Relaxed structures: Be4HfTi3Si4

Shear strain was applied to Be4HfTi3Si4 between [010] and [001]. The strain is the decrease of the right angle between them, in hundredths of a radian. Indices refer to the conventional cell of the ordered crystal (P2/m). On the hexagonal axes of the simpler crystal in which Ti and Hf aren't told apart, [001] is of the type <0001> and [010] is of the type <11-20>. Only the atoms relaxed in the strained cells.

Be4HfTi3Si4 (P2/m), +1.5% shear strain between [010] and [001], relaxed in PBEsol (VASP):
{"group": "P-1", "cell": {"a": 3.665, "b": 6.355, "c": 6.586, "alpha": 90.0, "beta": 89.14, "gamma": 90.0}, "sites": [["Be", "2i", 0.0002, 0.3327, 0.2408], ["Be", "2i", 0.4997, 0.1658, 0.7547], ["Hf", "1h", 0.5, 0.5, 0.5], ["Si", "2i", 0.0006, 0.6691, 0.2406], ["Si", "2i", 0.4998, 0.1641, 0.2454], ["Ti", "1a", 0, 0, 0], ["Ti", "1b", 0, 0, 0.5], ["Ti", "1e", 0.5, 0.5, 0]]}

Be4HfTi3Si4 (P2/m), +3% shear strain between [010] and [001], relaxed in PBEsol (VASP):
{"group": "P-1", "cell": {"a": 3.666, "b": 6.355, "c": 6.587, "alpha": 90.0, "beta": 88.28, "gamma": 90.0}, "sites": [["Be", "2i", 0.0003, 0.3328, 0.2408], ["Be", "2i", 0.4994, 0.1658, 0.7547], ["Hf", "1h", 0.5, 0.5, 0.5], ["Si", "2i", 0.0011, 0.6692, 0.2406], ["Si", "2i", 0.4997, 0.1641, 0.2453], ["Ti", "1a", 0, 0, 0], ["Ti", "1b", 0, 0, 0.5], ["Ti", "1e", 0.5, 0.5, 0]]}

Be4HfTi3Si4 (P2/m), +4.5% shear strain between [010] and [001], relaxed in PBEsol (VASP):
{"group": "P-1", "cell": {"a": 3.666, "b": 6.355, "c": 6.588, "alpha": 90.0, "beta": 87.42, "gamma": 90.0}, "sites": [["Be", "2i", 0.0005, 0.3328, 0.2407], ["Be", "2i", 0.499, 0.1657, 0.7546], ["Hf", "1h", 0.5, 0.5, 0.5], ["Si", "2i", 0.0017, 0.6694, 0.2406], ["Si", "2i", 0.4995, 0.1643, 0.2453], ["Ti", "1a", 0, 0, 0], ["Ti", "1b", 0, 0, 0.5], ["Ti", "1e", 0.5, 0.5, 0]]}
